Trigonal K2Sr2Si2O7 from first principles

K2Sr2Si2O7 was modelled from K2Pb2Si2O7 (P-3; itself made from K2Pb2Ge2O7 by substitution) by replacing Pb by Sr.

We optimised the atoms and lattice with plane-wave PBE in VASP, keeping the symmetry. We then ran the hybrid HSE06@PBE (GPAW) and r2SCAN (VASP) on the result. For comparison we relaxed it with the machine-learned potential SevenNet-0.

Computing times, on virtual CPUs of a shared server
Method | k-points | One run
PBE (VASP) | 5×5×3 | not given
r2SCAN (VASP) | 5×5×3 | not given
HSE06@PBE (GPAW) | 3×3×2 | 3.4 min on 4 CPUs
SevenNet-0 | n/a | under 1 s on 1 CPU
One run is the wall time to compute the 13-atom cell from scratch, at fixed geometry with those k-points, plus any analysis of its bands, orbitals and charges, which differs between methods.

A machine-learned potential finds that this structure, once disturbed, distorts and gains at least 91 meV per atom.

The crystal is trigonal (P-3). Its primitive cell in POSCAR format:
K2Sr2Si2O7
1.0
5.7783 0 0
-2.8891 5.0041 0
0 0 8.0145
O Si K Sr
7 2 2 2
Direct
0.7406 0.0298 0.2392
0.2594 0.9702 0.7608
0.2892 0.2594 0.2392
0 0 0.5
0.0298 0.2892 0.7608
0.9702 0.7108 0.2392
0.7108 0.7406 0.7608
0 0 0.2893
0 0 0.7107
0.6667 0.3333 0.943
0.3333 0.6667 0.057
0.3333 0.6667 0.6104
0.6667 0.3333 0.3896

K has 3 O at 2.67 Å; Sr has 3 O at 2.34 Å; Si has 4 O at 1.64 to 1.69 Å.

At 0 K, SevenNet-0 finds it unstable against strain.

Property | Method and value
Band gap (eV) | PBE gives 3.19, HSE06@PBE gives 4.74, r2SCAN gives 3.72
Formation energy (eV/atom) | PBE gives −2.535, SevenNet-0 gives −2.569
Volume per atom (Å³) | PBE gives 17.83, SevenNet-0 gives 17.76
Harmonic-mean electron mass (m_e) | PBE gives 0.514

In PBE the gap is nearly direct; the valence edge is mainly O p.